Relaxed structures: PdNi8

In PdNi8, every Ni atom was replaced by Mn, Fe or Co. Each began in the structure of PdNi8, and the atoms and the lattice relaxed within its symmetry.

PdNi8 (I4/mmm), spin-polarized, relaxed in r2SCAN (our DFT code):
{"group": "I4/mmm", "cell": {"a": 7.517, "c": 3.528}, "sites": [["Ni", "8h", 0.1723, 0.1723, 0.5], ["Ni", "8i", 0, 0.3383, 0], ["Pd", "2a", 0, 0, 0]]}

PdNi8 (I4/mmm), spin-polarized, relaxed in PBEsol (our DFT code):
{"group": "I4/mmm", "cell": {"a": 7.474, "c": 3.514}, "sites": [["Ni", "8h", 0.1719, 0.1719, 0.5], ["Ni", "8i", 0, 0.338, 0], ["Pd", "2a", 0, 0, 0]]}

PdNi8 (I4/mmm), spin-polarized, relaxed in vdW-DF2 (VASP):
{"group": "I4/mmm", "cell": {"a": 7.806, "c": 3.666}, "sites": [["Ni", "8h", 0.1729, 0.1729, 0.5], ["Ni", "8i", 0, 0.3388, 0], ["Pd", "2a", 0, 0, 0]]}

PdNi8 (I4/mmm), spin-polarized, relaxed in r2SCAN+rVV10 (our DFT code):
{"group": "I4/mmm", "cell": {"a": 7.489, "c": 3.516}, "sites": [["Ni", "8h", 0.1722, 0.1722, 0.5], ["Ni", "8i", 0, 0.3383, 0], ["Pd", "2a", 0, 0, 0]]}

PdNi8 (I4/mmm), spin-polarized, relaxed in HISS (our DFT code):
{"group": "I4/mmm", "cell": {"a": 7.852, "c": 3.65}, "sites": [["Ni", "8h", 0.1674, 0.1674, 0.5], ["Ni", "8i", 0, 0.3358, 0], ["Pd", "2a", 0, 0, 0]]}

PdMn8 (I4/mmm), relaxed in PBEsol (our DFT code):
{"group": "I4/mmm", "cell": {"a": 7.466, "c": 3.507}, "sites": [["Mn", "8h", 0.1781, 0.1781, 0.5], ["Mn", "8i", 0, 0.3411, 0], ["Pd", "2a", 0, 0, 0]]}

PdMn8 (I4/mmm), relaxed in vdW-DF2 (VASP):
{"group": "I4/mmm", "cell": {"a": 7.743, "c": 3.613}, "sites": [["Mn", "8h", 0.1819, 0.1819, 0.5], ["Mn", "8i", 0, 0.343, 0], ["Pd", "2a", 0, 0, 0]]}

PdMn8 (I4/mmm), relaxed in r2SCAN+rVV10 (our DFT code):
{"group": "I4/mmm", "cell": {"a": 7.483, "c": 3.502}, "sites": [["Mn", "8h", 0.1786, 0.1786, 0.5], ["Mn", "8i", 0, 0.3411, 0], ["Pd", "2a", 0, 0, 0]]}

PdMn8 (I4/mmm), relaxed in HISS (our DFT code):
{"group": "I4/mmm", "cell": {"a": 7.532, "c": 3.455}, "sites": [["Mn", "8h", 0.1721, 0.1721, 0.5], ["Mn", "8i", 0, 0.34, 0], ["Pd", "2a", 0, 0, 0]]}

PdMn8 (I4/mmm), relaxed in HSE06 (our DFT code):
{"group": "I4/mmm", "cell": {"a": 7.503, "c": 3.455}, "sites": [["Mn", "8h", 0.1819, 0.1819, 0.5], ["Mn", "8i", 0, 0.3416, 0], ["Pd", "2a", 0, 0, 0]]}

PdFe8 (I4/mmm), spin-polarized, relaxed in PBEsol (our DFT code):
{"group": "I4/mmm", "cell": {"a": 8.539, "c": 2.871}, "sites": [["Fe", "8h", 0.1728, 0.1728, 0.5], ["Fe", "8i", 0, 0.3356, 0], ["Pd", "2a", 0, 0, 0]]}

PdFe8 (I4/mmm), spin-polarized, relaxed in vdW-DF2 (VASP):
{"group": "I4/mmm", "cell": {"a": 8.855, "c": 2.997}, "sites": [["Fe", "8h", 0.1734, 0.1734, 0.5], ["Fe", "8i", 0, 0.3361, 0], ["Pd", "2a", 0, 0, 0]]}

PdFe8 (I4/mmm), spin-polarized, relaxed in r2SCAN+rVV10 (our DFT code):
{"group": "I4/mmm", "cell": {"a": 8.678, "c": 2.884}, "sites": [["Fe", "8h", 0.1717, 0.1717, 0.5], ["Fe", "8i", 0, 0.3352, 0], ["Pd", "2a", 0, 0, 0]]}

PdFe8 (I4/mmm), spin-polarized, relaxed in HSE06 (our DFT code):
{"group": "I4/mmm", "cell": {"a": 8.767, "c": 2.965}, "sites": [["Fe", "8h", 0.1709, 0.1709, 0.5], ["Fe", "8i", 0, 0.3352, 0], ["Pd", "2a", 0, 0, 0]]}

PdCo8 (I4/mmm), spin-polarized, relaxed in vdW-DF2 (VASP):
{"group": "I4/mmm", "cell": {"a": 7.769, "c": 3.659}, "sites": [["Co", "8h", 0.1758, 0.1758, 0.5], ["Co", "8i", 0, 0.3407, 0], ["Pd", "2a", 0, 0, 0]]}

PdCo8 (I4/mmm), spin-polarized, relaxed in r2SCAN+rVV10 (our DFT code):
{"group": "I4/mmm", "cell": {"a": 7.557, "c": 3.537}, "sites": [["Co", "8h", 0.1728, 0.1728, 0.5], ["Co", "8i", 0, 0.3384, 0], ["Pd", "2a", 0, 0, 0]]}

PdCo8 (I4/mmm), spin-polarized, relaxed in HISS (our DFT code):
{"group": "I4/mmm", "cell": {"a": 8.051, "c": 3.492}, "sites": [["Co", "8h", 0.1677, 0.1677, 0.5], ["Co", "8i", 0, 0.3341, 0], ["Pd", "2a", 0, 0, 0]]}

PdMn8 (I4/mmm), held on the lattice of PdNi8, relaxed in r2SCAN (our DFT code):
{"group": "I4/mmm", "cell": {"a": 7.517, "c": 3.528}, "sites": [["Mn", "8h", 0.1794, 0.1794, 0.5], ["Mn", "8i", 0, 0.3416, 0], ["Pd", "2a", 0, 0, 0]]}

PdMn8 (I4/mmm), held on the lattice of PdNi8, relaxed in PBEsol (our DFT code):
{"group": "I4/mmm", "cell": {"a": 7.474, "c": 3.514}, "sites": [["Mn", "8h", 0.1782, 0.1782, 0.5], ["Mn", "8i", 0, 0.3411, 0], ["Pd", "2a", 0, 0, 0]]}

PdMn8 (I4/mmm), held on the lattice of PdNi8, relaxed in vdW-DF2 (VASP):
{"group": "I4/mmm", "cell": {"a": 7.805, "c": 3.666}, "sites": [["Mn", "8h", 0.1836, 0.1836, 0.5], ["Mn", "8i", 0, 0.3441, 0], ["Pd", "2a", 0, 0, 0]]}

PdMn8 (I4/mmm), held on the lattice of PdNi8, relaxed in r2SCAN+rVV10 (our DFT code):
{"group": "I4/mmm", "cell": {"a": 7.489, "c": 3.516}, "sites": [["Mn", "8h", 0.1788, 0.1788, 0.5], ["Mn", "8i", 0, 0.3413, 0], ["Pd", "2a", 0, 0, 0]]}

PdMn8 (I4/mmm), held on the lattice of PdNi8, relaxed in HISS (our DFT code):
{"group": "I4/mmm", "cell": {"a": 7.853, "c": 3.649}, "sites": [["Mn", "8h", 0.1719, 0.1719, 0.5], ["Mn", "8i", 0, 0.3431, 0], ["Pd", "2a", 0, 0, 0]]}

PdMn8 (I4/mmm), held on the lattice of PdNi8, relaxed in HSE06 (our DFT code) (doubtful: it relaxed to a cell whose proportions differ from the given one's by over 8%):
{"group": "I4/mmm", "cell": {"a": 7.502, "c": 3.821}, "sites": [["Mn", "8h", 0.1923, 0.1923, 0.5], ["Mn", "8i", 0, 0.3498, 0], ["Pd", "2a", 0, 0, 0]]}
